Trigonal LaY2N3 from first principles

This crystal was modelled from GdY2N3 (P-3m1; itself made from YN by substitution) by replacing Gd by La.

The geometry is from PBEsol (VASP, 520 eV cutoff) under symmetry constraints. Single-point runs followed with MS2 (VASP). Values from the machine-learned potential MACE-MPA-0 follow a separate relaxation.

Computing times, on virtual CPUs of a shared server
Method | k-points | One run
PBEsol (VASP) | 9×9×3 | 94 s on 1 CPU
MS2 (VASP) | 9×9×3 | 5 min on 1 CPU
MACE-MPA-0 | n/a | under 1 s on 1 CPU
One run is the wall time to compute the 6-atom cell from scratch, at fixed geometry with those k-points, plus any analysis of its bands, orbitals and charges, which differs between methods.

The crystal is trigonal (P-3m1). Its primitive cell in extended XYZ format, in Å:
6
Lattice="3.517 0 0 -1.7585 3.0458 0 0 0 8.6821" pbc="T T T"
N 0 2.031 7.109
N 0 0 4.341
N 1.759 1.015 1.573
Y 1.759 1.015 5.723
Y 0 2.031 2.959
La 0 0 0

La has 6 N at 2.57 Å; Y has 6 N at 2.46 Å.

Band gap (eV): PBEsol gives 0.11, MS2 gives 0.32
Formation energy (eV/atom): PBEsol gives −1.696, MACE-MPA-0 gives −1.595
Volume per atom (Å³): PBEsol gives 15.50, MACE-MPA-0 gives 16.03
Bulk modulus (GPa): PBEsol gives 155, MACE-MPA-0 gives 142
Harmonic-mean electron mass (m_e): MS2 gives 0.158
Harmonic-mean hole mass (m_e): MS2 gives 0.45
Shear modulus (GPa): PBEsol gives 103, MACE-MPA-0 gives 93
Debye temperature from elasticity (K): PBEsol gives 531, MACE-MPA-0 gives 508

At 0 K, MACE-MPA-0 finds no imaginary vibration in a supercell of 24 atoms.